Relaxed structures: Mn2CoGa

In Mn2CoGa, one Co atom in 8 was replaced by Ge or Pd. All runs used one cell of 32 atoms, in which the atoms and the lattice relaxed.

Ge substituting for Co in Mn2CoGa (F-43m), 1 in 8, spin-polarized, relaxed in r2SCAN:
{"group": "F-43m", "cell": {"a": 11.979}, "sites": [["Co", "4c", 0.25, 0.25, 0.25], ["Co", "24f", 0, 0, 0.2494], ["Ga", "16e", 0.1186, 0.1186, 0.8814], ["Ga", "16e", 0.1254, 0.1254, 0.3746], ["Ge", "4d", 0.25, 0.25, 0.75], ["Mn", "4a", 0, 0, 0], ["Mn", "4b", 0, 0, 0.5], ["Mn", "16e", 0.1209, 0.1209, 0.6209], ["Mn", "16e", 0.1257, 0.1257, 0.1257], ["Mn", "24g", 0.0013, 0.25, 0.25]]}

Ge substituting for Co in Mn2CoGa (F-43m), 1 in 8, spin-polarized, relaxed in PBEsol (doubtful):
{"group": "F-43m", "cell": {"a": 11.398}, "sites": [["Co", "4c", 0.25, 0.25, 0.25], ["Co", "24f", 0, 0, 0.2509], ["Ga", "16e", 0.1189, 0.1189, 0.8811], ["Ga", "16e", 0.1254, 0.1254, 0.3746], ["Ge", "4d", 0.25, 0.25, 0.75], ["Mn", "4a", 0, 0, 0], ["Mn", "4b", 0, 0, 0.5], ["Mn", "16e", 0.124, 0.124, 0.624], ["Mn", "16e", 0.1257, 0.1257, 0.1257], ["Mn", "24g", 0.0013, 0.25, 0.75]]}

Ge substituting for Co in Mn2CoGa (F-43m), 1 in 8, spin-polarized, relaxed in r2SCAN+rVV10:
{"group": "F-43m", "cell": {"a": 11.929}, "sites": [["Co", "4c", 0.25, 0.25, 0.25], ["Co", "24f", 0, 0, 0.2495], ["Ga", "16e", 0.1186, 0.1186, 0.8814], ["Ga", "16e", 0.1254, 0.1254, 0.3746], ["Ge", "4d", 0.25, 0.25, 0.75], ["Mn", "4a", 0, 0, 0], ["Mn", "4b", 0, 0, 0.5], ["Mn", "16e", 0.1209, 0.1209, 0.6209], ["Mn", "16e", 0.1259, 0.1259, 0.1259], ["Mn", "24g", 0.001, 0.25, 0.25]]}

Pd substituting for Co in Mn2CoGa (F-43m), 1 in 8, spin-polarized, relaxed in r2SCAN:
{"group": "F-43m", "cell": {"a": 11.869}, "sites": [["Co", "4c", 0.25, 0.25, 0.25], ["Co", "24f", 0, 0, 0.2505], ["Ga", "16e", 0.122, 0.122, 0.878], ["Ga", "16e", 0.1252, 0.1252, 0.3748], ["Mn", "4a", 0, 0, 0], ["Mn", "4b", 0, 0, 0.5], ["Mn", "16e", 0.122, 0.122, 0.622], ["Mn", "16e", 0.1252, 0.1252, 0.1252], ["Mn", "24g", 0.0003, 0.25, 0.25], ["Pd", "4d", 0.25, 0.25, 0.75]]}

Pd substituting for Co in Mn2CoGa (F-43m), 1 in 8, spin-polarized, relaxed in PBEsol (doubtful):
{"group": "F-43m", "cell": {"a": 11.39}, "sites": [["Co", "4c", 0.25, 0.25, 0.25], ["Co", "24f", 0, 0, 0.2502], ["Ga", "16e", 0.1219, 0.1219, 0.8781], ["Ga", "16e", 0.1254, 0.1254, 0.3746], ["Mn", "4a", 0, 0, 0], ["Mn", "4b", 0, 0, 0.5], ["Mn", "16e", 0.1209, 0.1209, 0.6209], ["Mn", "16e", 0.1251, 0.1251, 0.1251], ["Mn", "24g", 0.0004, 0.25, 0.25], ["Pd", "4d", 0.25, 0.25, 0.75]]}

Pd substituting for Co in Mn2CoGa (F-43m), 1 in 8, spin-polarized, relaxed in r2SCAN+rVV10:
{"group": "F-43m", "cell": {"a": 11.831}, "sites": [["Co", "4c", 0.25, 0.25, 0.25], ["Co", "24f", 0, 0, 0.2506], ["Ga", "16e", 0.1219, 0.1219, 0.8781], ["Ga", "16e", 0.1254, 0.1254, 0.3746], ["Mn", "4a", 0, 0, 0], ["Mn", "4b", 0, 0, 0.5], ["Mn", "16e", 0.1218, 0.1218, 0.6218], ["Mn", "16e", 0.1253, 0.1253, 0.1253], ["Mn", "24g", 0.0001, 0.25, 0.75], ["Pd", "4d", 0.25, 0.25, 0.75]]}
